Relaxed structures: Ti5NbC3N3

In Ti5NbC3N3, every Nb atom was replaced by V or Mo. Each began in the structure of Ti5NbC3N3, and the atoms and the lattice relaxed within its symmetry.

Ti5NbC3N3 (P3m1), relaxed in AM05 (VASP):
{"group": "P3m1", "cell": {"a": 3.025, "c": 14.884}, "sites": [["C", "1a", 0, 0, 0.2468], ["C", "1b", "1/3", "2/3", 0.9175], ["C", "1c", "2/3", "1/3", 0.5897], ["N", "1a", 0, 0, 0.7531], ["N", "1b", "1/3", "2/3", 0.4106], ["N", "1c", "2/3", "1/3", 0.0821], ["Nb", "1a", 0, 0, 0.5021], ["Ti", "1a", 0, 0, 0.9995], ["Ti", "1b", "1/3", "2/3", 0.1648], ["Ti", "1b", "1/3", "2/3", 0.6694], ["Ti", "1c", "2/3", "1/3", 0.3282], ["Ti", "1c", "2/3", "1/3", 0.836]]}

Ti5NbC3N3 (P3m1), relaxed in SG4 (VASP):
{"group": "P3m1", "cell": {"a": 3.021, "c": 14.855}, "sites": [["C", "1a", 0, 0, 0.2473], ["C", "1b", "1/3", "2/3", 0.9174], ["C", "1c", "2/3", "1/3", 0.5886], ["N", "1a", 0, 0, 0.7527], ["N", "1b", "1/3", "2/3", 0.4119], ["N", "1c", "2/3", "1/3", 0.0823], ["Nb", "1a", 0, 0, 0.5018], ["Ti", "1a", 0, 0, 0.9995], ["Ti", "1b", "1/3", "2/3", 0.1652], ["Ti", "1b", "1/3", "2/3", 0.669], ["Ti", "1c", "2/3", "1/3", 0.3288], ["Ti", "1c", "2/3", "1/3", 0.8356]]}

Ti5NbC3N3 (P3m1), relaxed in r2SCAN+SOC (our DFT code):
{"group": "P3m1", "cell": {"a": 3.043, "c": 14.983}, "sites": [["C", "1a", 0, 0, 0.2473], ["C", "1b", "1/3", "2/3", 0.9174], ["C", "1c", "2/3", "1/3", 0.5888], ["N", "1a", 0, 0, 0.7528], ["N", "1b", "1/3", "2/3", 0.4117], ["N", "1c", "2/3", "1/3", 0.0823], ["Nb", "1a", 0, 0, 0.5025], ["Ti", "1a", 0, 0, 0.9991], ["Ti", "1b", "1/3", "2/3", 0.1654], ["Ti", "1b", "1/3", "2/3", 0.6684], ["Ti", "1c", "2/3", "1/3", 0.3282], ["Ti", "1c", "2/3", "1/3", 0.836]]}

Ti5NbC3N3 (P3m1), relaxed in HSE06 (our DFT code):
{"group": "P3m1", "cell": {"a": 3.024, "c": 14.899}, "sites": [["C", "1a", 0, 0, 0.2473], ["C", "1b", "1/3", "2/3", 0.9174], ["C", "1c", "2/3", "1/3", 0.5892], ["N", "1a", 0, 0, 0.7529], ["N", "1b", "1/3", "2/3", 0.4113], ["N", "1c", "2/3", "1/3", 0.0824], ["Nb", "1a", 0, 0, 0.5023], ["Ti", "1a", 0, 0, 0.9992], ["Ti", "1b", "1/3", "2/3", 0.1654], ["Ti", "1b", "1/3", "2/3", 0.668], ["Ti", "1c", "2/3", "1/3", 0.3284], ["Ti", "1c", "2/3", "1/3", 0.8362]]}

Ti5NbC3N3 (P3m1), relaxed in HISS (our DFT code):
{"group": "P3m1", "cell": {"a": 3.014, "c": 14.853}, "sites": [["C", "1a", 0, 0, 0.2472], ["C", "1b", "1/3", "2/3", 0.9174], ["C", "1c", "2/3", "1/3", 0.5894], ["N", "1a", 0, 0, 0.7531], ["N", "1b", "1/3", "2/3", 0.411], ["N", "1c", "2/3", "1/3", 0.0824], ["Nb", "1a", 0, 0, 0.5025], ["Ti", "1a", 0, 0, 0.9991], ["Ti", "1b", "1/3", "2/3", 0.1654], ["Ti", "1b", "1/3", "2/3", 0.6677], ["Ti", "1c", "2/3", "1/3", 0.3282], ["Ti", "1c", "2/3", "1/3", 0.8364]]}

Ti5VC3N3 (P3m1), relaxed in PBEsol (our DFT code):
{"group": "P3m1", "cell": {"a": 2.984, "c": 14.64}, "sites": [["C", "1a", 0, 0, 0.2527], ["C", "1b", "1/3", "2/3", 0.9156], ["C", "1c", "2/3", "1/3", 0.5789], ["N", "1a", 0, 0, 0.7472], ["N", "1b", "1/3", "2/3", 0.4202], ["N", "1c", "2/3", "1/3", 0.0843], ["Ti", "1a", 0, 0, 0.9996], ["Ti", "1b", "1/3", "2/3", 0.1688], ["Ti", "1b", "1/3", "2/3", 0.6618], ["Ti", "1c", "2/3", "1/3", 0.3368], ["Ti", "1c", "2/3", "1/3", 0.8323], ["V", "1a", 0, 0, 0.5017]]}

Ti5VC3N3 (P3m1), relaxed in AM05 (VASP):
{"group": "P3m1", "cell": {"a": 2.985, "c": 14.646}, "sites": [["C", "1a", 0, 0, 0.2527], ["C", "1b", "1/3", "2/3", 0.9156], ["C", "1c", "2/3", "1/3", 0.5789], ["N", "1a", 0, 0, 0.7472], ["N", "1b", "1/3", "2/3", 0.4202], ["N", "1c", "2/3", "1/3", 0.0843], ["Ti", "1a", 0, 0, 0.9996], ["Ti", "1b", "1/3", "2/3", 0.1688], ["Ti", "1b", "1/3", "2/3", 0.6618], ["Ti", "1c", "2/3", "1/3", 0.3368], ["Ti", "1c", "2/3", "1/3", 0.8323], ["V", "1a", 0, 0, 0.5018]]}

Ti5VC3N3 (P3m1), relaxed in SG4 (VASP):
{"group": "P3m1", "cell": {"a": 2.984, "c": 14.637}, "sites": [["C", "1a", 0, 0, 0.2527], ["C", "1b", "1/3", "2/3", 0.9156], ["C", "1c", "2/3", "1/3", 0.5789], ["N", "1a", 0, 0, 0.7472], ["N", "1b", "1/3", "2/3", 0.4202], ["N", "1c", "2/3", "1/3", 0.0843], ["Ti", "1a", 0, 0, 0.9996], ["Ti", "1b", "1/3", "2/3", 0.1688], ["Ti", "1b", "1/3", "2/3", 0.6618], ["Ti", "1c", "2/3", "1/3", 0.3368], ["Ti", "1c", "2/3", "1/3", 0.8323], ["V", "1a", 0, 0, 0.5017]]}

Ti5VC3N3 (P3m1), relaxed in r2SCAN+SOC (our DFT code):
{"group": "P3m1", "cell": {"a": 3.005, "c": 14.752}, "sites": [["C", "1a", 0, 0, 0.2526], ["C", "1b", "1/3", "2/3", 0.9156], ["C", "1c", "2/3", "1/3", 0.5791], ["N", "1a", 0, 0, 0.7474], ["N", "1b", "1/3", "2/3", 0.4198], ["N", "1c", "2/3", "1/3", 0.0843], ["Ti", "1a", 0, 0, 0.9993], ["Ti", "1b", "1/3", "2/3", 0.169], ["Ti", "1b", "1/3", "2/3", 0.6613], ["Ti", "1c", "2/3", "1/3", 0.3365], ["Ti", "1c", "2/3", "1/3", 0.8327], ["V", "1a", 0, 0, 0.5024]]}

Ti5VC3N3 (P3m1), relaxed in HSE06 (our DFT code):
{"group": "P3m1", "cell": {"a": 2.987, "c": 14.649}, "sites": [["C", "1a", 0, 0, 0.2529], ["C", "1b", "1/3", "2/3", 0.9155], ["C", "1c", "2/3", "1/3", 0.5791], ["N", "1a", 0, 0, 0.7473], ["N", "1b", "1/3", "2/3", 0.4198], ["N", "1c", "2/3", "1/3", 0.0845], ["Ti", "1a", 0, 0, 0.9993], ["Ti", "1b", "1/3", "2/3", 0.1692], ["Ti", "1b", "1/3", "2/3", 0.6604], ["Ti", "1c", "2/3", "1/3", 0.3372], ["Ti", "1c", "2/3", "1/3", 0.8326], ["V", "1a", 0, 0, 0.5023]]}

Ti5VC3N3 (P3m1), relaxed in HISS (our DFT code):
{"group": "P3m1", "cell": {"a": 2.977, "c": 14.593}, "sites": [["C", "1a", 0, 0, 0.2529], ["C", "1b", "1/3", "2/3", 0.9155], ["C", "1c", "2/3", "1/3", 0.5793], ["N", "1a", 0, 0, 0.7474], ["N", "1b", "1/3", "2/3", 0.4195], ["N", "1c", "2/3", "1/3", 0.0846], ["Ti", "1a", 0, 0, 0.9991], ["Ti", "1b", "1/3", "2/3", 0.1693], ["Ti", "1b", "1/3", "2/3", 0.6597], ["Ti", "1c", "2/3", "1/3", 0.3373], ["Ti", "1c", "2/3", "1/3", 0.8327], ["V", "1a", 0, 0, 0.5026]]}

Ti5MoC3N3 (P3m1), unstable to distortion according to a learned potential, relaxed in PBEsol (our DFT code):
{"group": "P3m1", "cell": {"a": 3.002, "c": 14.845}, "sites": [["C", "1a", 0, 0, 0.2488], ["C", "1b", "1/3", "2/3", 0.9168], ["C", "1c", "2/3", "1/3", 0.5866], ["Mo", "1a", 0, 0, 0.5041], ["N", "1a", 0, 0, 0.7504], ["N", "1b", "1/3", "2/3", 0.4131], ["N", "1c", "2/3", "1/3", 0.0827], ["Ti", "1a", 0, 0, 0.9993], ["Ti", "1b", "1/3", "2/3", 0.1658], ["Ti", "1b", "1/3", "2/3", 0.6669], ["Ti", "1c", "2/3", "1/3", 0.3301], ["Ti", "1c", "2/3", "1/3", 0.8354]]}

Ti5MoC3N3 (P3m1), unstable to distortion according to a learned potential, relaxed in AM05 (VASP):
{"group": "P3m1", "cell": {"a": 3.001, "c": 14.839}, "sites": [["C", "1a", 0, 0, 0.249], ["C", "1b", "1/3", "2/3", 0.9167], ["C", "1c", "2/3", "1/3", 0.586], ["Mo", "1a", 0, 0, 0.5042], ["N", "1a", 0, 0, 0.7502], ["N", "1b", "1/3", "2/3", 0.4138], ["N", "1c", "2/3", "1/3", 0.0827], ["Ti", "1a", 0, 0, 0.9993], ["Ti", "1b", "1/3", "2/3", 0.166], ["Ti", "1b", "1/3", "2/3", 0.6666], ["Ti", "1c", "2/3", "1/3", 0.3302], ["Ti", "1c", "2/3", "1/3", 0.8353]]}

Ti5MoC3N3 (P3m1), unstable to distortion according to a learned potential, relaxed in SG4 (VASP):
{"group": "P3m1", "cell": {"a": 3.001, "c": 14.839}, "sites": [["C", "1a", 0, 0, 0.2489], ["C", "1b", "1/3", "2/3", 0.9168], ["C", "1c", "2/3", "1/3", 0.5865], ["Mo", "1a", 0, 0, 0.5041], ["N", "1a", 0, 0, 0.7504], ["N", "1b", "1/3", "2/3", 0.4132], ["N", "1c", "2/3", "1/3", 0.0827], ["Ti", "1a", 0, 0, 0.9993], ["Ti", "1b", "1/3", "2/3", 0.1659], ["Ti", "1b", "1/3", "2/3", 0.6669], ["Ti", "1c", "2/3", "1/3", 0.3301], ["Ti", "1c", "2/3", "1/3", 0.8354]]}

Ti5MoC3N3 (P3m1), unstable to distortion according to a learned potential, relaxed in r2SCAN+SOC (our DFT code):
{"group": "P3m1", "cell": {"a": 3.022, "c": 14.962}, "sites": [["C", "1a", 0, 0, 0.2487], ["C", "1b", "1/3", "2/3", 0.9167], ["C", "1c", "2/3", "1/3", 0.5867], ["Mo", "1a", 0, 0, 0.505], ["N", "1a", 0, 0, 0.7505], ["N", "1b", "1/3", "2/3", 0.4127], ["N", "1c", "2/3", "1/3", 0.0826], ["Ti", "1a", 0, 0, 0.999], ["Ti", "1b", "1/3", "2/3", 0.1662], ["Ti", "1b", "1/3", "2/3", 0.6662], ["Ti", "1c", "2/3", "1/3", 0.3299], ["Ti", "1c", "2/3", "1/3", 0.8357]]}

Ti5MoC3N3 (P3m1), unstable to distortion according to a learned potential, relaxed in HSE06 (our DFT code):
{"group": "P3m1", "cell": {"a": 3.004, "c": 14.866}, "sites": [["C", "1a", 0, 0, 0.2488], ["C", "1b", "1/3", "2/3", 0.9167], ["C", "1c", "2/3", "1/3", 0.5871], ["Mo", "1a", 0, 0, 0.5052], ["N", "1a", 0, 0, 0.7506], ["N", "1b", "1/3", "2/3", 0.4121], ["N", "1c", "2/3", "1/3", 0.0827], ["Ti", "1a", 0, 0, 0.9989], ["Ti", "1b", "1/3", "2/3", 0.1664], ["Ti", "1b", "1/3", "2/3", 0.6651], ["Ti", "1c", "2/3", "1/3", 0.3307], ["Ti", "1c", "2/3", "1/3", 0.8356]]}

Ti5MoC3N3 (P3m1), unstable to distortion according to a learned potential, relaxed in HISS (our DFT code):
{"group": "P3m1", "cell": {"a": 2.993, "c": 14.822}, "sites": [["C", "1a", 0, 0, 0.2488], ["C", "1b", "1/3", "2/3", 0.9166], ["C", "1c", "2/3", "1/3", 0.5877], ["Mo", "1a", 0, 0, 0.5055], ["N", "1a", 0, 0, 0.7509], ["N", "1b", "1/3", "2/3", 0.4117], ["N", "1c", "2/3", "1/3", 0.0828], ["Ti", "1a", 0, 0, 0.9988], ["Ti", "1b", "1/3", "2/3", 0.1664], ["Ti", "1b", "1/3", "2/3", 0.6646], ["Ti", "1c", "2/3", "1/3", 0.3306], ["Ti", "1c", "2/3", "1/3", 0.8357]]}
